Orthorhombic Cd3Sn2SeTe4 from first principles

This crystal was built from Pb3Sn2SeTe4 (Imm2; itself made from PbTe by substitution) by replacing Pb by Cd.

VASP relaxed the cell in r2SCAN, with PBE PAW potentials (Se, Cd, Sn_d, Te), a 500 eV cutoff, Gaussian smearing of 0.1 eV. A copy was also relaxed with PBEsol (VASP) and the machine-learned potential PET-MAD-S 1.6.

Computing times, on virtual CPUs of a shared Intel Xeon server
Method | k-points | One run
r2SCAN (VASP) | 7×7×7 | not given
r2SCAN (GPAW) | 7×7×7 | 39 min on 8 CPUs
PBEsol (VASP) | 7×7×7 | not given
mTASK (VASP) | 7×7×7 | not given
HSE06 (VASP) | 4×4×4 | not given
PET-MAD-S 1.6 | n/a | under 1 s on 1 CPU
One run is the wall time to compute the 10-atom cell from scratch, at fixed geometry with those k-points, plus any analysis of its bands, orbitals and charges, which differs between methods.

A machine-learned potential finds that this structure, once disturbed, distorts and gains at least 23 meV per atom. The density of states is a broadened average over interpolated bands, and can be 20% or more from the value at the Fermi level itself.

The crystal is orthorhombic (Imm2). Its primitive cell in POSCAR format:
Cd3Sn2SeTe4
1.0
-4.3166 0 0
0 6.1734 0
2.1583 -3.0867 -10.759
Se Sn Te Cd
1 2 4 3
Direct
0.5962 0.5962 0.1924
0.1891 0.6891 0.3782
0.3995 0.8995 0.7991
0.0062 0.0062 0.0125
0.1983 0.1983 0.3967
0.797 0.797 0.594
0.4035 0.4035 0.8069
0.0053 0.5053 0.0107
0.6018 0.1018 0.2036
0.803 0.303 0.606

Formation energy (eV/atom): r2SCAN gives −0.381, PBEsol gives −0.308, PET-MAD-S 1.6 gives −0.393
Volume per atom (Å³): r2SCAN gives 28.67, PBEsol gives 27.61, PET-MAD-S 1.6 gives 28.75
Density of states at E_F (states/eV per atom): r2SCAN gives 0.19, PBEsol gives 0.22

It has no band gap in r2SCAN, and the states at the Fermi level are mainly Te p and Sn s.

At 0 K, PET-MAD-S 1.6 finds it unstable, with imaginary vibration at the zone centre (down to 55i cm⁻¹).